Relaxed structures from a DFT study of interstitial Ag in BN (P63/mmc)

They can include metastable forms and reference structures, such as a clean host or a free molecule. Learned potentials proposed many of the starting structures, and made any amorphous part.

A periodic cell (AgB48N48, charge -1), relaxed in r2SCAN+rVV10 with forces of up to 0.14 eV/Å left:
97
Lattice="3.7508 -6.4965 6.5286 -7.5016 0 6.5286 -5.001 -8.662 0" pbc="T T T"
B -2.499 -7.257 1.546
B -1.247 -5.082 1.53
B -3.741 -9.424 1.627
N -3.75 -7.979 1.629
N -2.498 -5.808 1.554
B -3.751 -5.085 1.647
N -1.247 -3.636 1.595
B 0.012 -2.923 1.606
N -5 -5.813 1.724
N -3.747 -3.64 1.713
B -2.498 -2.904 1.73
N 0.014 -1.485 1.69
B -5.01 -7.263 1.751
N -6.245 -7.988 1.921
N -2.485 -1.474 1.914
B -1.233 -0.764 1.858
B 0.017 -5.794 4.393
B -8.735 -7.965 4.458
N 0.019 -7.249 4.479
N -1.242 -5.069 4.505
N 1.275 -5.067 4.507
B -3.733 -12.284 4.685
N -4.984 -11.571 4.744
B -1.236 -7.966 4.659
N -2.48 -7.238 4.729
B -2.49 -5.794 4.698
B -1.238 -3.625 4.712
N -2.49 -11.567 4.827
B -2.488 -10.123 4.844
N -1.235 -9.399 4.805
B -7.496 -10.126 4.916
B -4.992 -10.123 4.859
N -8.732 -9.424 4.897
N -6.233 -9.405 4.907
N -3.734 -9.403 4.87
B -6.242 -7.951 4.932
B -3.732 -7.958 4.869
N -7.468 -7.231 4.886
N -3.724 -5.078 4.881
B -3.729 -3.632 4.932
N -2.474 -2.921 4.899
N -4.972 -7.238 4.96
B -7.479 -5.809 4.954
B -4.98 -5.796 4.96
N -6.226 -5.071 5.013
B -6.23 -3.63 4.999
N -4.978 -2.915 5.009
B -4.968 -1.462 4.956
Ag 0.004 -5.811 6.677
B -7.498 -7.258 8.03
N -7.493 -5.808 8.032
N -9.99 -10.147 8.118
B -8.738 -9.427 8.091
N -8.747 -7.981 8.055
N -6.245 -7.979 8.081
B -4.991 -7.259 8.147
N -4.982 -5.815 8.129
B -6.233 -5.091 8.068
N -6.236 -3.647 8.091
B -4.979 -2.93 8.129
N -7.486 -10.15 8.16
B -6.239 -9.424 8.161
N -3.73 -3.654 8.208
B -7.473 -11.599 8.272
B -2.507 -11.595 8.338
N -4.992 -10.138 8.267
N -2.495 -10.144 8.299
B -3.743 -9.42 8.271
B -1.244 -9.405 8.333
N -3.748 -7.979 8.255
B -3.72 -5.1 8.255
B -4.997 -11.578 8.42
B -2.499 -7.26 8.411
N -2.488 -5.822 8.445
N -6.235 -12.311 8.459
N -3.755 -12.303 8.479
N -1.25 -7.971 8.473
B -1.179 -5.128 8.547
B -3.798 -13.783 8.561
B 0.009 -7.188 8.556
N -4.986 -14.474 9.323
B -6.229 -7.968 11.206
B -4.977 -5.791 11.239
N -4.987 -7.236 11.279
B -7.478 -14.447 11.442
N -8.748 -13.731 11.419
N -6.251 -13.726 11.412
B -8.739 -12.289 11.419
B -7.487 -10.127 11.39
B -4.983 -10.131 11.443
N -6.236 -9.401 11.356
B -3.729 -7.956 11.419
B -6.239 -12.305 11.461
N -7.493 -11.563 11.479
N -4.985 -11.568 11.471
N -3.734 -9.401 11.477
N -2.484 -7.239 11.459

A periodic cell (AgB100N100, net moment 1 μB), relaxed in r2SCAN+rVV10:
201
Lattice="12.5026 0 0 6.2513 10.8276 0 0 0 13.0573" pbc="T T T"
N 6.266 0.723 1.636
N 8.766 0.723 1.632
B 7.516 1.445 1.641
B 10.017 1.445 1.646
N 2.515 2.889 1.646
N 12.518 2.889 1.64
B 13.768 3.61 1.639
N 13.768 5.054 1.64
B 13.768 7.941 1.646
N 13.768 9.385 1.633
B 12.517 10.107 1.642
B 15.018 10.107 1.639
N 1.265 0.724 1.685
N 3.765 0.723 1.666
N 11.267 0.723 1.659
B 2.515 1.445 1.665
B 5.015 1.445 1.653
B 12.518 1.445 1.66
N 5.016 2.889 1.665
N 7.517 2.889 1.674
N 10.018 2.888 1.658
B 3.765 3.61 1.665
B 6.266 3.611 1.692
B 8.768 3.61 1.69
B 11.268 3.61 1.657
N 3.764 5.053 1.686
N 6.264 5.053 1.741
N 8.769 5.053 1.735
N 11.269 5.053 1.677
B 5.015 5.775 1.726
B 7.517 5.775 1.743
B 10.018 5.776 1.718
B 12.518 5.776 1.658
B 15.018 5.775 1.659
N 5.013 7.218 1.743
N 10.019 7.219 1.734
N 12.518 7.219 1.66
N 15.018 7.219 1.662
B 6.265 7.941 1.746
B 8.767 7.941 1.743
B 11.267 7.941 1.689
B 16.268 7.94 1.692
N 6.265 9.387 1.74
N 8.766 9.387 1.739
N 11.267 9.385 1.673
N 16.268 9.385 1.674
B 7.516 10.108 1.725
B 10.016 10.107 1.693
B 17.518 10.107 1.691
N 7.515 7.22 1.766
B 1.217 0.721 4.843
B 7.469 2.886 4.835
N 6.219 3.607 4.821
N 8.72 3.607 4.821
B 3.719 5.052 4.843
B 6.219 5.051 4.787
B 8.721 5.051 4.786
B 11.222 5.052 4.844
N 4.968 5.774 4.802
N 7.47 5.771 4.756
N 9.972 5.773 4.797
B 4.968 7.218 4.793
B 7.47 7.218 4.755
B 9.973 7.218 4.784
N 6.218 7.94 4.76
N 8.723 7.94 4.754
N 11.222 7.941 4.819
N 16.22 7.94 4.826
B 6.218 9.384 4.792
B 8.721 9.384 4.787
B 11.221 9.384 4.833
B 16.22 9.383 4.841
N 7.469 10.105 4.803
N 9.971 10.106 4.823
N 17.47 10.105 4.825
B 3.719 0.721 4.855
B 6.219 0.721 4.869
B 8.719 0.721 4.872
B 11.219 0.721 4.858
N 2.468 1.443 4.865
N 4.969 1.443 4.866
N 7.469 1.443 4.868
N 9.969 1.443 4.872
N 12.469 1.443 4.869
B 2.469 2.887 4.878
B 4.969 2.886 4.853
B 9.97 2.886 4.857
B 12.471 2.887 4.881
N 3.719 3.609 4.863
N 11.22 3.608 4.868
N 13.721 3.609 4.889
B 13.722 5.053 4.879
N 12.472 5.774 4.866
N 14.971 5.774 4.865
B 12.471 7.219 4.852
B 14.971 7.218 4.858
N 13.722 7.94 4.869
B 13.72 9.383 4.872
N 12.471 10.105 4.869
N 14.971 10.105 4.873
N 7.519 7.221 7.472
B 7.518 5.761 7.698
B 6.253 7.95 7.702
B 8.782 7.95 7.702
N 6.264 5.049 7.826
N 8.772 5.05 7.831
N 5.01 7.22 7.832
N 10.025 7.22 7.835
N 6.264 9.392 7.834
N 8.771 9.392 7.835
B 5.013 5.773 7.894
B 10.023 5.774 7.9
B 7.517 10.113 7.899
B 6.267 3.611 8
B 8.768 3.611 8.007
B 11.269 7.942 8.01
B 16.27 7.941 8.011
B 10.018 10.108 8.008
B 17.52 10.107 8.012
N 1.266 0.72 8.063
N 3.766 0.722 8.107
N 11.269 0.721 8.111
B 2.516 1.444 8.112
B 5.017 1.445 8.132
B 7.518 1.447 8.134
B 10.018 1.446 8.141
B 12.518 1.444 8.114
N 5.019 2.89 8.102
N 7.518 2.891 8.057
N 10.017 2.891 8.111
B 3.769 3.611 8.108
B 11.267 3.612 8.119
N 3.77 5.056 8.059
N 11.266 5.057 8.067
B 12.518 5.777 8.117
B 15.021 5.777 8.112
N 12.517 7.221 8.109
N 15.022 7.221 8.111
B 13.769 7.942 8.138
N 11.266 9.385 8.065
N 16.271 9.384 8.068
B 12.517 10.107 8.137
B 15.02 10.107 8.14
N 6.267 0.724 8.15
N 8.768 0.724 8.154
N 2.518 2.889 8.153
N 12.518 2.889 8.16
B 13.769 3.611 8.16
N 13.77 5.056 8.158
N 13.769 9.386 8.155
Ag 7.501 7.214 9.738
B 6.217 0.72 11.429
B 8.719 0.72 11.419
N 4.967 1.442 11.432
N 7.468 1.443 11.431
N 9.97 1.442 11.424
B 2.468 2.885 11.431
B 12.469 2.885 11.425
N 13.72 3.608 11.412
B 13.72 5.052 11.423
N 13.719 7.938 11.425
B 13.72 9.382 11.419
N 12.468 10.103 11.431
N 14.971 10.103 11.421
B 1.217 0.714 11.52
B 3.717 0.719 11.482
B 11.22 0.719 11.47
N 2.466 1.44 11.462
N 12.47 1.44 11.456
B 4.968 2.886 11.478
B 7.468 2.885 11.524
B 9.968 2.886 11.474
N 3.719 3.61 11.458
N 11.217 3.61 11.454
B 3.723 5.054 11.515
B 11.213 5.054 11.516
N 12.466 5.774 11.451
N 14.972 5.773 11.453
B 12.468 7.217 11.471
B 14.971 7.217 11.469
B 11.219 9.382 11.526
B 16.22 9.382 11.514
N 6.218 3.606 11.571
N 8.719 3.606 11.569
N 11.22 7.938 11.569
N 16.219 7.939 11.559
N 9.97 10.105 11.576
N 17.47 10.104 11.561
N 4.97 5.774 11.673
N 9.966 5.774 11.676
B 4.959 7.222 11.743
B 6.208 9.387 11.747
N 7.468 10.102 11.679
B 6.218 5.04 11.751
B 8.718 5.04 11.752
B 9.978 7.222 11.754
B 8.728 9.387 11.757
B 7.467 7.217 11.892
N 7.468 5.739 11.957
N 6.188 7.955 11.95
N 8.748 7.955 11.963

A periodic cell (AgB100N100, net moment 1 μB), relaxed in r2SCAN+rVV10:
201
Lattice="12.5026 0 0 6.2513 10.8276 0 0 0 13.0573" pbc="T T T"
N 2.483 2.885 1.047
N 3.76 0.674 1.087
B 2.489 1.413 1.159
B 5.01 1.41 1.216
N 5.005 2.865 1.223
B 3.747 3.596 1.205
N 1.234 0.688 1.267
B 13.743 3.591 1.295
B 10.002 10.072 1.327
N 6.249 0.696 1.413
B 12.497 1.415 1.412
N 12.501 2.862 1.425
B 6.247 3.583 1.434
N 3.747 5.027 1.403
N 8.75 9.36 1.448
B 7.495 10.079 1.425
B 7.497 1.418 1.522
N 7.495 2.862 1.533
N 6.246 5.024 1.537
N 13.748 5.027 1.454
B 4.997 5.747 1.524
B 14.998 5.748 1.483
N 11.248 9.357 1.478
B 12.498 10.079 1.497
N 8.747 0.696 1.606
N 11.251 0.697 1.56
B 9.999 1.418 1.599
N 10 2.861 1.605
B 8.747 3.582 1.598
B 11.252 3.582 1.553
N 8.747 5.026 1.625
N 11.25 5.026 1.594
B 7.497 5.748 1.607
B 9.998 5.748 1.622
B 12.499 5.747 1.561
N 4.997 7.19 1.615
N 7.498 7.193 1.618
N 9.998 7.193 1.603
N 12.498 7.191 1.605
N 14.999 7.189 1.597
B 6.248 7.914 1.61
B 8.748 7.918 1.569
B 11.248 7.914 1.573
B 13.748 7.913 1.607
B 16.249 7.912 1.621
N 6.25 9.359 1.57
N 13.746 9.358 1.602
N 16.25 9.358 1.641
B 14.998 10.079 1.619
B 17.502 10.08 1.593
Ag 3.199 1.915 3.278
B 8.757 0.744 4.946
N 10.01 1.464 4.942
B 10.009 2.908 4.941
N 8.757 3.63 4.928
B 8.758 5.074 4.912
B 11.26 5.072 4.939
N 7.506 5.795 4.919
N 10.009 5.796 4.898
B 5.007 7.239 4.939
B 7.508 7.241 4.926
B 10.008 7.242 4.93
B 12.509 7.239 4.932
B 15.008 7.236 4.949
N 6.258 7.963 4.922
N 11.258 7.964 4.948
N 13.758 7.961 4.923
N 16.259 7.959 4.919
B 13.757 9.406 4.946
B 16.259 9.404 4.916
N 15.008 10.128 4.921
B 11.261 0.743 5
N 7.505 1.464 5.012
B 7.508 2.907 5.01
N 11.26 3.628 4.973
B 6.257 5.074 5.007
N 5.006 5.794 5.012
N 12.511 5.793 4.955
N 15.011 5.792 5.039
N 8.758 7.965 4.955
B 6.258 9.407 4.987
N 12.507 10.129 5.029
N 17.51 10.127 4.953
B 6.257 0.744 5.127
N 12.508 1.464 5.138
B 12.507 2.909 5.115
N 6.259 3.631 5.098
B 3.759 5.074 5.136
B 13.759 5.072 5.068
B 8.757 9.404 5.096
B 11.257 9.406 5.054
N 7.506 10.127 5.124
N 13.752 3.634 5.216
N 10.008 10.121 5.195
B 1.245 0.736 5.29
N 5.019 1.465 5.339
B 5.021 2.916 5.294
B 3.754 0.733 5.354
B 2.497 2.911 5.362
N 3.765 3.641 5.352
N 2.484 1.449 5.564
N 8.747 0.695 8.208
N 11.248 0.696 8.234
B 7.497 1.417 8.229
B 9.997 1.416 8.212
N 7.498 2.861 8.217
N 9.998 2.86 8.198
B 6.248 3.583 8.242
B 8.748 3.582 8.192
B 11.248 3.582 8.21
N 6.247 5.027 8.218
N 8.748 5.026 8.173
N 11.249 5.027 8.185
N 13.749 5.028 8.239
B 4.996 5.749 8.228
B 7.497 5.748 8.188
B 9.998 5.748 8.174
B 12.499 5.749 8.202
B 14.998 5.75 8.238
N 4.996 7.193 8.202
N 7.497 7.192 8.186
N 9.998 7.192 8.181
N 12.498 7.193 8.192
N 14.998 7.193 8.204
B 6.246 7.914 8.201
B 8.748 7.915 8.2
B 11.248 7.915 8.2
B 13.749 7.914 8.199
B 16.248 7.915 8.2
N 6.246 9.358 8.221
N 8.747 9.358 8.241
N 11.249 9.357 8.235
N 13.748 9.358 8.205
N 16.248 9.358 8.194
B 12.499 10.079 8.237
B 14.998 10.079 8.203
B 17.498 10.08 8.217
N 1.244 0.694 8.298
N 3.748 0.695 8.301
N 6.248 0.695 8.259
B 2.495 1.418 8.296
B 4.998 1.417 8.286
B 12.498 1.417 8.267
N 2.496 2.865 8.307
N 4.998 2.862 8.285
N 12.497 2.861 8.254
B 3.747 3.585 8.29
B 13.748 3.584 8.27
N 3.746 5.029 8.263
B 7.496 10.079 8.257
B 9.999 10.079 8.262
B 1.255 0.741 11.322
B 3.756 0.741 11.296
B 6.259 0.742 11.34
N 2.505 1.463 11.287
N 5.009 1.463 11.298
N 12.507 1.464 11.345
B 2.505 2.908 11.3
B 5.009 2.908 11.308
B 12.508 2.908 11.338
N 3.758 3.63 11.3
N 6.259 3.63 11.342
N 13.757 3.631 11.307
B 3.757 5.074 11.345
B 13.758 5.073 11.344
B 8.759 9.403 11.342
B 11.258 9.403 11.348
N 7.508 10.124 11.345
N 10.009 10.123 11.311
B 8.758 0.743 11.397
B 11.258 0.743 11.387
N 7.508 1.465 11.366
N 10.008 1.465 11.401
B 7.509 2.909 11.364
B 10.009 2.909 11.392
N 8.758 3.63 11.395
N 11.258 3.63 11.377
B 6.258 5.074 11.374
B 8.759 5.074 11.401
B 11.259 5.073 11.385
N 5.008 5.795 11.379
N 7.508 5.795 11.402
N 10.009 5.795 11.405
N 12.509 5.795 11.377
N 15.009 5.795 11.363
B 5.007 7.239 11.406
B 7.508 7.239 11.399
B 10.008 7.239 11.389
B 12.509 7.238 11.389
B 15.009 7.238 11.4
N 6.258 7.961 11.408
N 8.758 7.96 11.381
N 11.259 7.96 11.382
N 13.759 7.961 11.403
N 16.259 7.961 11.421
B 6.258 9.405 11.39
B 13.758 9.405 11.397
B 16.259 9.405 11.421
N 12.508 10.126 11.362
N 15.009 10.127 11.415
N 17.509 10.127 11.41

A periodic cell (AgB48N48, charge +1), relaxed in HSE06:
97
Lattice="3.7508 -6.4965 6.5286 -7.5016 0 6.5286 -5.001 -8.662 0" pbc="T T T"
B -2.491 -7.211 1.739
N -2.496 -5.771 1.707
B -3.742 -5.047 1.731
B -1.246 -5.048 1.691
N -3.746 -3.604 1.724
N -4.996 -5.768 1.776
N -1.246 -3.603 1.793
B -2.501 -2.892 1.841
B 0.007 -2.898 1.844
B -3.723 -9.377 1.912
N -3.744 -7.933 1.879
B -4.986 -7.195 1.923
N -6.251 -7.929 2.015
N -2.511 -1.445 1.974
N 0.009 -1.443 2.016
B -1.269 -0.728 2.136
N 0.005 -7.212 4.743
N 1.251 -5.04 4.7
B -3.746 -12.259 4.841
B 0 -5.766 4.773
B -6.239 -3.61 4.811
B -4.988 -1.442 4.811
N -4.993 -11.545 4.948
N -2.493 -11.543 4.856
B -2.492 -10.099 4.918
N -8.75 -9.378 4.925
N -1.241 -9.378 4.876
B -8.748 -7.934 4.909
B -1.246 -7.936 4.861
N -2.491 -7.214 4.938
B -7.497 -5.768 4.909
B -2.493 -5.77 4.938
N -6.246 -5.047 4.909
N -1.241 -5.049 4.901
B -3.744 -3.605 4.939
B -1.244 -3.606 4.948
N -4.995 -2.881 4.861
B -7.499 -10.103 4.977
B -4.992 -10.101 4.988
N -6.246 -9.378 4.988
N -3.742 -9.379 4.975
B -6.247 -7.931 4.993
B -3.742 -7.934 4.979
N -7.5 -7.211 4.961
N -4.995 -7.212 4.989
B -4.994 -5.768 4.959
N -3.743 -5.047 4.955
N -2.494 -2.883 4.973
Ag 3.013 -6.961 6.55
N -6.247 -12.267 8.14
B -7.497 -11.542 8.121
N -7.5 -10.099 8.122
N -4.997 -10.102 8.102
B -6.248 -9.379 8.093
B -3.745 -9.382 8.103
N -6.248 -7.934 8.081
N -3.744 -7.936 8.08
B -7.498 -7.211 8.12
B -4.997 -7.212 8.065
B -2.494 -7.211 8.113
N -7.501 -5.766 8.14
N -5 -5.766 8.082
N -2.495 -5.767 8.107
B -6.251 -5.045 8.134
B -3.747 -5.044 8.092
N -3.749 -3.601 8.122
N -3.747 -12.268 8.244
B -4.999 -11.544 8.155
B -2.497 -11.543 8.237
N -2.494 -10.104 8.151
B -8.745 -9.375 8.187
B -1.245 -9.38 8.197
N -8.749 -7.932 8.181
N -1.244 -7.935 8.189
B -1.247 -5.046 8.171
N -6.251 -3.6 8.22
B -4.996 -2.882 8.205
N -9.997 -10.1 8.274
B -0.008 -7.212 8.338
N 0.005 -5.769 8.294
B -3.76 -13.698 8.374
N -4.999 -7.213 10.982
B -3.722 -7.958 11.053
B -6.268 -7.946 11.142
B -5.004 -5.738 11.068
B -7.484 -14.423 11.201
N -8.742 -13.701 11.16
N -6.245 -9.378 11.244
N -3.74 -9.387 11.194
N -2.485 -7.213 11.168
B -8.746 -12.256 11.303
B -7.498 -10.1 11.343
B -4.996 -10.106 11.259
N -6.248 -13.708 11.354
B -6.246 -12.262 11.363
N -7.496 -11.542 11.355
N -4.996 -11.541 11.376

A periodic cell (AgB48N48, net moment 1 μB), relaxed in HSE06:
97
Lattice="3.7508 -6.4965 6.5286 -7.5016 0 6.5286 -5.001 -8.662 0" pbc="T T T"
N -2.498 -5.771 1.729
B -1.247 -5.044 1.705
N -3.744 -3.605 1.738
B -2.502 -7.214 1.77
N -4.997 -5.768 1.821
B -3.745 -5.048 1.758
N -1.244 -3.602 1.827
N -3.747 -7.935 1.949
B -2.499 -2.884 1.875
B 0.012 -2.891 1.914
B -3.734 -9.386 1.98
B -4.998 -7.199 2.006
N -2.515 -1.449 2.026
B -1.25 -0.717 2.087
N -6.257 -7.904 2.173
N 0.027 -1.462 2.159
N 0.008 -7.213 4.693
B 0.005 -5.768 4.744
N 1.252 -5.042 4.661
B -3.743 -12.268 4.838
B -1.238 -7.934 4.846
B -6.244 -3.603 4.793
N -4.996 -2.878 4.85
B -4.995 -1.436 4.784
N -2.49 -11.547 4.852
B -2.489 -10.102 4.926
N -8.753 -9.377 4.935
N -1.238 -9.377 4.865
B -8.75 -7.933 4.92
N -2.487 -7.213 4.948
B -7.498 -5.766 4.922
B -2.49 -5.769 4.944
N -6.247 -5.043 4.917
N -1.238 -5.049 4.903
B -3.746 -3.602 4.944
N -4.989 -11.551 4.982
B -7.499 -10.1 4.997
B -4.992 -10.104 5.016
N -6.245 -9.379 5.042
N -3.738 -9.38 5.01
B -6.247 -7.932 5.021
B -3.739 -7.935 5.006
N -7.502 -7.208 4.996
N -4.992 -7.21 5.023
B -4.995 -5.766 4.976
N -3.742 -5.046 4.963
B -1.242 -3.606 4.968
N -2.495 -2.883 4.992
Ag 2.95 -6.973 6.5
N -6.253 -7.934 8.039
N -3.742 -7.936 8.032
B -4.997 -7.211 8.038
N -4.998 -5.764 8.037
N -6.245 -12.267 8.142
B -7.497 -11.543 8.113
N -7.502 -10.099 8.111
N -4.996 -10.101 8.088
N -2.491 -10.104 8.145
B -6.25 -9.378 8.068
B -3.742 -9.381 8.081
B -7.503 -7.211 8.102
B -2.489 -7.214 8.084
N -7.502 -5.765 8.132
N -2.491 -5.769 8.081
B -6.249 -5.043 8.12
B -3.744 -5.044 8.065
N -3.749 -3.6 8.107
B -4.995 -11.543 8.163
B -8.751 -9.376 8.19
B -1.241 -9.379 8.193
N -8.755 -7.933 8.183
N -1.239 -7.935 8.175
B -1.24 -5.049 8.171
N -6.248 -3.602 8.237
B -4.998 -2.881 8.214
N -3.748 -12.264 8.283
B -2.496 -11.544 8.263
N -9.998 -10.1 8.301
N 0.008 -5.769 8.322
B 0.002 -7.216 8.36
B -3.751 -13.699 8.454
N -5.007 -7.218 10.779
B -3.739 -7.946 11
B -5.002 -5.76 11.025
B -7.485 -14.424 11.149
N -8.739 -13.7 11.085
N -3.741 -9.386 11.146
B -6.253 -7.938 11.052
N -2.484 -7.211 11.098
B -4.995 -10.102 11.222
N -6.244 -9.377 11.187
N -6.247 -13.707 11.339
B -8.744 -12.264 11.268
B -6.246 -12.262 11.349
N -7.495 -11.541 11.331
B -7.493 -10.098 11.314
N -4.996 -11.539 11.371

A periodic cell (AgB48N48, charge -1), relaxed in HSE06:
97
Lattice="3.7508 -6.4965 6.5286 -7.5016 0 6.5286 -5.001 -8.662 0" pbc="T T T"
B -1.213 -0.742 1.4
B -4.994 -7.24 1.524
N -4.98 -5.791 1.546
N -3.724 -3.616 1.539
B -2.474 -2.88 1.512
B -3.721 -9.403 1.644
N -3.733 -7.957 1.648
B -3.732 -5.06 1.607
N -1.225 -3.616 1.627
B 0.032 -2.903 1.63
N 0.036 -1.463 1.57
B -2.481 -7.232 1.705
N -2.479 -5.786 1.687
B -1.224 -5.06 1.699
N -2.511 -11.568 4.803
B -2.515 -10.127 4.811
N -1.266 -9.408 4.8
B -3.763 -12.305 4.851
N -5.02 -11.568 4.876
B -5.018 -10.132 4.91
N -3.77 -9.403 4.855
B -3.763 -7.957 4.883
B -1.253 -7.955 4.855
N -0.017 -7.254 4.92
N -2.52 -7.236 4.862
B -5.021 -5.791 4.932
B -2.509 -5.781 4.881
N -3.779 -5.067 4.862
N -1.283 -5.062 4.934
N 1.249 -5.064 4.904
B -6.276 -3.626 4.944
B -3.774 -3.626 4.916
B -1.274 -3.641 4.899
N -2.528 -2.897 4.919
N -6.271 -9.403 5.034
N -5.024 -7.237 4.956
N -6.275 -5.072 4.977
N -5.026 -2.901 4.966
B -7.518 -10.133 5.074
B -6.26 -7.962 5.096
B -7.519 -5.787 5.107
B -5.03 -1.467 5.091
N -10.029 -7.231 5.246
N -8.774 -9.411 5.251
N -7.512 -7.233 5.269
B -8.775 -7.958 5.354
B -0.011 -5.793 5.353
N 0.024 -5.789 7.003
B -3.788 -13.765 7.776
B 0.028 -7.16 7.769
B -1.149 -5.109 7.799
N -2.477 -14.463 7.883
N -6.208 -12.288 7.9
N -3.732 -12.283 7.864
B -4.971 -11.556 7.92
N -1.227 -7.947 7.859
N 1.285 -7.945 7.875
B -2.476 -7.236 7.913
N -2.462 -5.799 7.895
B -2.486 -11.57 7.994
N -2.475 -10.118 8.033
B -1.223 -9.382 7.991
B -7.45 -11.58 8.069
N -4.972 -10.115 8.075
B -3.723 -9.396 8.057
N -3.726 -7.955 8.06
B -3.698 -5.08 8.06
N -3.709 -3.632 8.116
N -9.969 -10.127 8.213
N -7.464 -10.129 8.181
B -8.717 -9.408 8.232
B -6.217 -9.399 8.168
N -6.225 -7.954 8.22
B -4.97 -7.235 8.151
N -7.472 -5.785 8.243
N -4.961 -5.792 8.157
B -6.214 -5.07 8.216
N -6.217 -3.627 8.194
B -4.96 -2.912 8.184
N -8.726 -7.959 8.255
B -7.473 -7.228 8.263
Ag -4.948 -14.469 9.631
N -8.757 -13.733 11.422
B -8.767 -12.291 11.398
N -7.513 -11.572 11.445
B -7.518 -10.126 11.375
B -5.023 -10.126 11.449
N -6.266 -9.412 11.371
N -3.772 -9.402 11.447
B -6.284 -7.957 11.398
N -5.019 -7.236 11.411
B -5.027 -5.782 11.409
B -3.779 -7.954 11.456
B -7.529 -14.453 11.589
B -6.274 -12.283 11.604
N -5.019 -11.571 11.57
N -2.52 -7.235 11.559

A periodic cell (AgB48N48, net moment 1 μB), relaxed in DD-RSH-CAM:
97
Lattice="3.7508 -6.4965 6.5286 -7.5016 0 6.5286 -5.001 -8.662 0" pbc="T T T"
N -2.498 -5.771 1.742
B -1.248 -5.044 1.716
B -2.501 -7.215 1.774
N -4.997 -5.769 1.828
B -3.746 -5.047 1.765
N -3.744 -3.604 1.753
N -1.245 -3.603 1.836
N -3.747 -7.934 1.947
B -2.499 -2.882 1.881
B 0.011 -2.89 1.916
B -3.736 -9.385 1.983
B -4.999 -7.201 2.007
N -2.513 -1.447 2.034
B -1.249 -0.717 2.091
N -6.258 -7.904 2.174
N 0.027 -1.463 2.161
N 1.254 -5.043 4.65
N 0.01 -7.213 4.691
B 0.006 -5.768 4.741
B -3.744 -12.269 4.825
N -2.492 -11.547 4.834
B -1.238 -7.933 4.84
B -6.246 -3.603 4.79
N -4.997 -2.88 4.842
B -4.994 -1.437 4.781
B -2.49 -10.102 4.91
N -8.752 -9.375 4.92
N -1.24 -9.377 4.853
B -8.75 -7.932 4.906
N -2.487 -7.214 4.939
B -7.498 -5.765 4.908
B -2.491 -5.77 4.935
N -1.239 -5.051 4.893
N -6.246 -5.043 4.906
B -3.745 -3.602 4.933
N -4.99 -11.55 4.962
B -7.499 -10.101 4.981
B -4.992 -10.103 4.999
N -6.246 -9.379 5.022
N -3.739 -9.38 4.993
B -6.247 -7.933 5.005
B -3.74 -7.934 4.992
N -7.501 -7.208 4.978
N -4.993 -7.211 5.011
B -4.995 -5.767 4.965
N -3.743 -5.046 4.956
B -1.241 -3.607 4.952
N -2.493 -2.883 4.978
Ag 2.963 -6.965 6.507
N -6.246 -12.266 8.149
B -7.499 -11.544 8.124
N -7.501 -10.1 8.12
N -4.996 -10.102 8.099
B -6.249 -9.378 8.082
B -3.743 -9.38 8.097
N -6.253 -7.934 8.054
N -3.74 -7.935 8.051
B -7.504 -7.212 8.118
B -4.997 -7.213 8.051
B -2.488 -7.213 8.102
N -7.502 -5.767 8.148
N -4.999 -5.766 8.057
N -2.491 -5.768 8.098
B -6.25 -5.044 8.136
B -3.746 -5.046 8.082
N -3.75 -3.602 8.12
B -4.995 -11.545 8.171
N -2.492 -10.102 8.161
B -8.752 -9.379 8.197
B -1.241 -9.379 8.209
N -8.755 -7.936 8.193
N -1.239 -7.935 8.194
B -1.239 -5.049 8.181
N -6.249 -3.603 8.248
B -4.999 -2.881 8.22
N -3.746 -12.263 8.287
B -2.494 -11.543 8.268
N -10.001 -10.1 8.305
N 0.009 -5.769 8.329
B 0.005 -7.216 8.366
B -3.75 -13.698 8.453
N -5.007 -7.219 10.777
B -3.738 -7.945 10.994
B -5.002 -5.761 11.015
B -7.489 -14.426 11.148
N -8.741 -13.7 11.082
N -3.741 -9.383 11.141
B -6.253 -7.938 11.052
N -2.484 -7.213 11.098
B -4.994 -10.101 11.222
N -6.244 -9.377 11.184
N -6.25 -13.708 11.328
B -8.745 -12.263 11.261
B -6.246 -12.263 11.339
N -7.495 -11.541 11.318
B -7.493 -10.097 11.308
N -4.996 -11.539 11.357
